Relaxed structures: ZnTiO3

Biaxial strain was applied to ZnTiO3 in the (0001) plane. Positive strain is tensile. The atoms and the rest of the lattice relaxed, so that the only stress is the imposed one.

ZnTiO3 (R-3), relaxed in BLYP (SIESTA):
{"group": "R-3", "cell": {"a": 5.18, "c": 14.223}, "sites": [["O", "18f", 0.0148, 0.3713, 0.9215], ["Ti", "6c", 0, 0, 0.3552], ["Zn", "6c", 0, 0, 0.1371]]}

ZnTiO3 (R-3), +1% biaxial strain in the (0001) plane, relaxed in HSE06 (VASP):
{"group": "R-3", "cell": {"a": 5.124, "c": 13.822}, "sites": [["O", "18f", 0.0152, 0.3724, 0.9217], ["Ti", "6c", 0, 0, 0.3535], ["Zn", "6c", 0, 0, 0.1376]]}

ZnTiO3 (R-3), +1% biaxial strain in the (0001) plane, relaxed in PBEsol (VASP):
{"group": "R-3", "cell": {"a": 5.118, "c": 13.722}, "sites": [["O", "18f", 0.0165, 0.6455, 0.9209], ["Ti", "6c", 0, 0, 0.3541], ["Zn", "6c", 0, 0, 0.1381]]}

ZnTiO3 (R-3), +1% biaxial strain in the (0001) plane, relaxed in r2SCAN (VASP):
{"group": "R-3", "cell": {"a": 5.132, "c": 13.777}, "sites": [["O", "18f", 0.0163, 0.3708, 0.921], ["Ti", "6c", 0, 0, 0.3538], ["Zn", "6c", 0, 0, 0.1382]]}

ZnTiO3 (R-3), +2% biaxial strain in the (0001) plane, relaxed in HSE06 (VASP):
{"group": "R-3", "cell": {"a": 5.175, "c": 13.72}, "sites": [["O", "18f", 0.0147, 0.3725, 0.9218], ["Ti", "6c", 0, 0, 0.3537], ["Zn", "6c", 0, 0, 0.1364]]}

ZnTiO3 (R-3), +2% biaxial strain in the (0001) plane, relaxed in PBEsol (VASP):
{"group": "R-3", "cell": {"a": 5.169, "c": 13.605}, "sites": [["O", "18f", 0.016, 0.6448, 0.9209], ["Ti", "6c", 0, 0, 0.3543], ["Zn", "6c", 0, 0, 0.1369]]}

ZnTiO3 (R-3), +2% biaxial strain in the (0001) plane, relaxed in r2SCAN (VASP):
{"group": "R-3", "cell": {"a": 5.183, "c": 13.666}, "sites": [["O", "18f", 0.0159, 0.371, 0.921], ["Ti", "6c", 0, 0, 0.354], ["Zn", "6c", 0, 0, 0.1368]]}

ZnTiO3 (R-3), +3% biaxial strain in the (0001) plane, relaxed in HSE06 (VASP):
{"group": "R-3", "cell": {"a": 5.225, "c": 13.623}, "sites": [["O", "18f", 0.014, 0.3725, 0.9218], ["Ti", "6c", 0, 0, 0.3539], ["Zn", "6c", 0, 0, 0.1352]]}

ZnTiO3 (R-3), +3% biaxial strain in the (0001) plane, relaxed in PBEsol (VASP):
{"group": "R-3", "cell": {"a": 5.22, "c": 13.495}, "sites": [["O", "18f", 0.0154, 0.3711, 0.921], ["Ti", "6c", 0, 0, 0.3546], ["Zn", "6c", 0, 0, 0.1356]]}

ZnTiO3 (R-3), +3% biaxial strain in the (0001) plane, relaxed in r2SCAN (VASP):
{"group": "R-3", "cell": {"a": 5.234, "c": 13.556}, "sites": [["O", "18f", 0.0153, 0.6443, 0.921], ["Ti", "6c", 0, 0, 0.3542], ["Zn", "6c", 0, 0, 0.1355]]}

ZnTiO3 (R-3), +3% biaxial strain in the (0001) plane, relaxed in BLYP (SIESTA):
{"group": "R-3", "cell": {"a": 5.336, "c": 13.936}, "sites": [["O", "18f", 0.0122, 0.6411, 0.9216], ["Ti", "6c", 0, 0, 0.3562], ["Zn", "6c", 0, 0, 0.1343]]}

ZnTiO3 (R-3), +3% biaxial strain in the (0001) plane, other dimensions held, relaxed in HSE06 (VASP):
{"group": "R-3", "cell": {"a": 5.225, "c": 13.931}, "sites": [["O", "18f", 0.013, 0.3722, 0.9225], ["Ti", "6c", 0, 0, 0.3536], ["Zn", "6c", 0, 0, 0.1355]]}

ZnTiO3 (R-3), +3% biaxial strain in the (0001) plane, other dimensions held, relaxed in PBEsol (VASP):
{"group": "R-3", "cell": {"a": 5.22, "c": 13.844}, "sites": [["O", "18f", 0.0143, 0.3709, 0.9216], ["Ti", "6c", 0, 0, 0.3543], ["Zn", "6c", 0, 0, 0.1366]]}

ZnTiO3 (R-3), +3% biaxial strain in the (0001) plane, other dimensions held, relaxed in r2SCAN (VASP):
{"group": "R-3", "cell": {"a": 5.234, "c": 13.889}, "sites": [["O", "18f", 0.0143, 0.6435, 0.9217], ["Ti", "6c", 0, 0, 0.3539], ["Zn", "6c", 0, 0, 0.1363]]}
